Relaxed structures: Hf4C3N

The outermost plane of C on both faces of a (110) film of Hf4C3N was replaced by O, Si or Ge. The film has 40 atoms in its cell. They relaxed, at the in-plane lattice that an earlier step gave it.

A (110) film of Hf4C3N, about 11 Å thick ({100} on the underlying cubic axes), relaxed in PBEsol:
40
Lattice="9.1813 0 0 0 4.5799 0 0 0 22.1599" pbc="T T F"
C 2.261 0 6.476
C 6.921 0 6.476
C 4.591 2.29 6.466
Hf 0 0 6.65
Hf 4.591 0 6.562
N 0 2.29 6.595
Hf 2.286 2.29 6.59
Hf 6.896 2.29 6.59
N 0 0 8.776
Hf 2.33 0 8.823
C 4.591 0 8.756
Hf 6.851 0 8.823
C 2.267 2.29 8.765
Hf 4.591 2.29 8.807
C 6.914 2.29 8.765
Hf 0 2.29 8.853
Hf 0 0 11.08
C 2.266 0 11.08
Hf 4.591 0 11.08
C 6.915 0 11.08
N 0 2.29 11.08
Hf 2.327 2.29 11.08
C 4.591 2.29 11.08
Hf 6.855 2.29 11.08
Hf 2.33 0 13.337
Hf 6.851 0 13.337
Hf 0 2.29 13.306
N 0 0 13.383
C 4.591 0 13.404
C 2.267 2.29 13.395
Hf 4.591 2.29 13.353
C 6.914 2.29 13.395
Hf 0 0 15.51
Hf 4.591 0 15.598
N 0 2.29 15.564
Hf 2.286 2.29 15.57
Hf 6.896 2.29 15.57
C 2.261 0 15.684
C 6.921 0 15.684
C 4.591 2.29 15.694

A (110) film of Hf4C3N, about 11 Å thick ({100} on the underlying cubic axes), relaxed in r2SCAN:
40
Lattice="9.1813 0 0 0 4.5799 0 0 0 22.1599" pbc="T T F"
C 2.253 0 6.429
C 6.929 0 6.429
C 4.591 2.29 6.427
Hf 4.591 0 6.52
Hf 2.293 2.29 6.549
Hf 6.888 2.29 6.549
Hf 0 0 6.607
N 0 2.29 6.579
C 4.591 0 8.732
C 2.265 2.29 8.742
C 6.916 2.29 8.742
N 0 0 8.754
Hf 2.334 0 8.804
Hf 6.848 0 8.804
Hf 0 2.29 8.827
Hf 4.591 2.29 8.788
Hf 0 0 11.08
C 2.261 0 11.08
Hf 4.591 0 11.08
C 6.921 0 11.08
N 0 2.29 11.08
Hf 2.33 2.29 11.08
C 4.591 2.29 11.08
Hf 6.852 2.29 11.08
Hf 0 2.29 13.333
N 0 0 13.406
Hf 2.334 0 13.356
C 4.591 0 13.428
Hf 6.848 0 13.356
C 2.265 2.29 13.418
Hf 4.591 2.29 13.372
C 6.916 2.29 13.418
Hf 0 0 15.553
Hf 4.591 0 15.64
N 0 2.29 15.581
Hf 2.293 2.29 15.611
Hf 6.888 2.29 15.611
C 2.253 0 15.73
C 6.929 0 15.73
C 4.591 2.29 15.732

A (110) film of Hf4C3N, about 11 Å thick ({100} on the underlying cubic axes), with O for the outermost C, relaxed in PBEsol:
40
Lattice="9.1813 0 0 0 4.5799 0 0 0 22.2275" pbc="T T F"
O 2.3 0 6.515
O 6.881 0 6.515
N 0 2.29 6.472
O 4.591 2.29 6.515
Hf 0 0 6.721
Hf 4.591 0 6.68
Hf 2.172 2.29 6.664
Hf 7.01 2.29 6.664
C 4.591 0 8.757
C 2.284 2.29 8.778
C 6.897 2.29 8.778
N 0 0 8.863
Hf 2.298 0 8.912
Hf 6.883 0 8.912
Hf 0 2.29 8.867
Hf 4.591 2.29 8.908
Hf 0 0 11.114
C 2.268 0 11.114
Hf 4.591 0 11.114
C 6.913 0 11.114
N 0 2.29 11.114
Hf 2.308 2.29 11.114
C 4.591 2.29 11.114
Hf 6.873 2.29 11.114
Hf 2.298 0 13.316
Hf 6.883 0 13.316
Hf 4.591 2.29 13.319
N 0 0 13.364
Hf 0 2.29 13.36
C 2.284 2.29 13.449
C 6.897 2.29 13.449
C 4.591 0 13.471
Hf 0 0 15.507
Hf 4.591 0 15.547
Hf 2.172 2.29 15.563
Hf 7.01 2.29 15.563
O 2.3 0 15.713
O 6.881 0 15.713
O 4.591 2.29 15.712
N 0 2.29 15.755

A (110) film of Hf4C3N, about 11 Å thick ({100} on the underlying cubic axes), with O for the outermost C, relaxed in r2SCAN:
40
Lattice="9.1813 0 0 0 4.5799 0 0 0 22.2275" pbc="T T F"
N 0 2.29 6.415
O 2.31 0 6.488
O 6.871 0 6.488
O 4.591 2.29 6.498
Hf 4.591 0 6.646
Hf 2.162 2.29 6.633
Hf 7.02 2.29 6.633
Hf 0 0 6.686
C 4.591 0 8.721
N 0 0 8.847
Hf 0 2.29 8.837
C 2.286 2.29 8.753
C 6.895 2.29 8.753
Hf 2.299 0 8.906
Hf 6.883 0 8.906
Hf 4.591 2.29 8.903
Hf 0 0 11.114
C 2.262 0 11.114
Hf 4.591 0 11.114
C 6.919 0 11.114
N 0 2.29 11.114
Hf 2.307 2.29 11.114
C 4.591 2.29 11.114
Hf 6.874 2.29 11.114
Hf 2.299 0 13.322
Hf 6.883 0 13.322
Hf 4.591 2.29 13.324
N 0 0 13.381
Hf 0 2.29 13.391
C 4.591 0 13.506
C 2.286 2.29 13.475
C 6.895 2.29 13.475
Hf 0 0 15.541
Hf 4.591 0 15.581
Hf 2.162 2.29 15.595
Hf 7.02 2.29 15.595
O 2.31 0 15.739
O 6.871 0 15.739
O 4.591 2.29 15.729
N 0 2.29 15.813

A (110) film of Hf4C3N, about 11 Å thick ({100} on the underlying cubic axes), with Si for the outermost C, relaxed in PBEsol:
40
Lattice="9.1813 0 0 0 4.5799 0 0 0 22.2275" pbc="T T F"
Si 2.244 0 5.482
Si 6.937 0 5.482
Si 4.591 2.29 5.616
Hf 0 0 6.647
Hf 4.591 0 6.583
Hf 2.094 2.29 6.587
Hf 7.088 2.29 6.587
N 0 2.29 6.747
N 0 0 8.842
C 4.591 0 8.764
C 2.267 2.29 8.788
C 6.914 2.29 8.788
Hf 2.32 0 8.904
Hf 6.861 0 8.904
Hf 0 2.29 8.904
Hf 4.591 2.29 8.868
Hf 0 0 11.114
C 2.265 0 11.114
Hf 4.591 0 11.114
C 6.917 0 11.114
N 0 2.29 11.114
Hf 2.33 2.29 11.114
C 4.591 2.29 11.114
Hf 6.852 2.29 11.114
Hf 2.32 0 13.323
Hf 6.861 0 13.323
Hf 0 2.29 13.323
N 0 0 13.386
C 2.267 2.29 13.44
Hf 4.591 2.29 13.36
C 6.914 2.29 13.44
C 4.591 0 13.464
N 0 2.29 15.481
Hf 0 0 15.58
Hf 4.591 0 15.645
Hf 2.094 2.29 15.64
Hf 7.088 2.29 15.64
Si 4.591 2.29 16.612
Si 2.244 0 16.746
Si 6.937 0 16.746

A (110) film of Hf4C3N, about 11 Å thick ({100} on the underlying cubic axes), with Si for the outermost C, relaxed in r2SCAN:
40
Lattice="9.1813 0 0 0 4.5799 0 0 0 22.2275" pbc="T T F"
Si 2.225 0 5.43
Si 6.956 0 5.43
Si 4.591 2.29 5.563
Hf 4.591 0 6.515
Hf 2.097 2.29 6.539
Hf 7.085 2.29 6.539
Hf 0 0 6.607
N 0 2.29 6.739
C 4.591 0 8.73
N 0 0 8.83
C 2.266 2.29 8.766
Hf 4.591 2.29 8.848
C 6.915 2.29 8.766
Hf 2.327 0 8.89
Hf 6.854 0 8.89
Hf 0 2.29 8.879
Hf 0 0 11.114
C 2.263 0 11.114
Hf 4.591 0 11.114
C 6.919 0 11.114
N 0 2.29 11.114
Hf 2.333 2.29 11.114
C 4.591 2.29 11.114
Hf 6.848 2.29 11.114
Hf 2.327 0 13.338
Hf 6.854 0 13.338
Hf 0 2.29 13.348
N 0 0 13.398
Hf 4.591 2.29 13.38
C 4.591 0 13.498
C 2.266 2.29 13.461
C 6.915 2.29 13.461
N 0 2.29 15.488
Hf 0 0 15.62
Hf 4.591 0 15.712
Hf 2.097 2.29 15.688
Hf 7.085 2.29 15.688
Si 4.591 2.29 16.664
Si 2.225 0 16.798
Si 6.956 0 16.798

A (110) film of Hf4C3N, about 11 Å thick ({100} on the underlying cubic axes), with Ge for the outermost C, relaxed in PBEsol:
40
Lattice="9.1813 0 0 0 4.5799 0 0 0 22.2275" pbc="T T F"
Ge 4.591 2.29 5.311
Ge 2.219 0 5.36
Ge 6.962 0 5.36
Hf 4.591 0 6.557
Hf 2.09 2.29 6.589
Hf 7.092 2.29 6.589
Hf 0 0 6.659
N 0 2.29 6.751
C 4.591 0 8.747
N 0 0 8.848
C 2.267 2.29 8.785
C 6.914 2.29 8.785
Hf 2.32 0 8.907
Hf 6.862 0 8.907
Hf 0 2.29 8.909
Hf 4.591 2.29 8.878
Hf 0 0 11.114
C 2.264 0 11.114
Hf 4.591 0 11.114
C 6.917 0 11.114
N 0 2.29 11.114
Hf 2.329 2.29 11.114
C 4.591 2.29 11.114
Hf 6.852 2.29 11.114
Hf 2.32 0 13.32
Hf 6.862 0 13.32
Hf 0 2.29 13.318
Hf 4.591 2.29 13.349
N 0 0 13.379
C 2.267 2.29 13.443
C 6.914 2.29 13.443
C 4.591 0 13.481
N 0 2.29 15.476
Hf 0 0 15.569
Hf 2.09 2.29 15.639
Hf 7.092 2.29 15.639
Hf 4.591 0 15.671
Ge 2.219 0 16.868
Ge 6.962 0 16.868
Ge 4.591 2.29 16.916

A (110) film of Hf4C3N, about 11 Å thick ({100} on the underlying cubic axes), with Ge for the outermost C, relaxed in r2SCAN:
40
Lattice="9.1813 0 0 0 4.5799 0 0 0 22.2275" pbc="T T F"
Ge 2.197 0 5.313
Ge 6.984 0 5.313
Ge 4.591 2.29 5.299
Hf 4.591 0 6.488
Hf 2.089 2.29 6.541
Hf 7.092 2.29 6.541
Hf 0 0 6.624
N 0 2.29 6.744
C 4.591 0 8.712
N 0 0 8.836
C 2.266 2.29 8.763
C 6.915 2.29 8.763
Hf 2.327 0 8.894
Hf 6.854 0 8.894
Hf 0 2.29 8.887
Hf 4.591 2.29 8.857
Hf 0 0 11.114
C 2.263 0 11.114
Hf 4.591 0 11.114
C 6.918 0 11.114
N 0 2.29 11.114
Hf 2.333 2.29 11.114
C 4.591 2.29 11.114
Hf 6.849 2.29 11.114
Hf 2.327 0 13.334
Hf 6.854 0 13.334
Hf 0 2.29 13.341
N 0 0 13.391
Hf 4.591 2.29 13.371
C 4.591 0 13.515
C 2.266 2.29 13.464
C 6.915 2.29 13.464
N 0 2.29 15.483
Hf 0 0 15.603
Hf 4.591 0 15.74
Hf 2.089 2.29 15.687
Hf 7.092 2.29 15.687
Ge 2.197 0 16.914
Ge 6.984 0 16.914
Ge 4.591 2.29 16.929
